MoWCoAl6 (P2)

MoWCoAl6 was built from TaWCoAl6 (P2; itself made from WAl2 by substitution) by replacing Ta by Mo.

The geometry is from r2SCAN (VASP, 450 eV cutoff) under symmetry constraints. Values from the machine-learned potential PET-OMat-S follow a separate relaxation.

Computing times, on virtual CPUs of a shared Intel Xeon server
Method | k-points | One run
r2SCAN (VASP) | 8×5×8 | not given
r2SCAN (GPAW) | 8×5×8 | 3.9 min on 8 CPUs
PET-OMat-S | n/a | under 1 s on 1 CPU
PBEsol+DMFT (w2dynamics) | 8×8×6 | not given
One run is the wall time to compute the 9-atom cell from scratch, at fixed geometry with those k-points, plus any analysis of its bands, orbitals and charges, which differs between methods. DMFT's k-points and times are for primitive cells, which can have fewer atoms, and one run covers its bands and all the iterations of its loop.

A machine-learned potential finds that this structure, once disturbed, distorts and gains at least 21 meV per atom. The properties listed below are for a state with no moment on Co. The density of states is a broadened average over interpolated bands, and can be 20% or more from the value at the Fermi level itself.

The crystal is monoclinic (P2). Its primitive cell in POSCAR format:
MoWCoAl6
1.0
4.7582 0 0.0017
0 6.6163 0
-2.3777 0 4.1287
Al Co Mo W
6 1 1 1
Direct
0.8434 0.5122 0.1768
0.647 0.833 0.8227
0.1563 0.155 0.3319
0.1566 0.5122 0.8232
0.353 0.833 0.1773
0.8437 0.155 0.6681
0 0.8332 0.5
0.5 0.4903 0.5
0.5 0.1761 0

At 0 K, PET-OMat-S finds it unstable, with imaginary vibration at the zone centre (down to 60i cm⁻¹).

Formation energy (eV/atom): r2SCAN gives −0.170, PET-OMat-S gives −0.182
Volume per atom (Å³): r2SCAN gives 14.45, PET-OMat-S gives 14.70
Density of states at E_F (states/eV per atom): r2SCAN gives 0.50

It has no band gap in r2SCAN, and the states at the Fermi level are mainly Mo d, Co d and W d. The force field EAM disagrees on the volume per atom, giving 16.65 Å³. Dynamical mean-field theory (PBEsol+DMFT in w2dynamics; U = 7.3 eV and J = 0.88 eV on Co d; U = 3.2 eV and J = 0.53 eV on Mo d) describes the paramagnet at 600 K. Such results depend on U and J. The paramagnet is a Fermi liquid. It has a mass enhancement of 1.2 and no large unscreened d moment.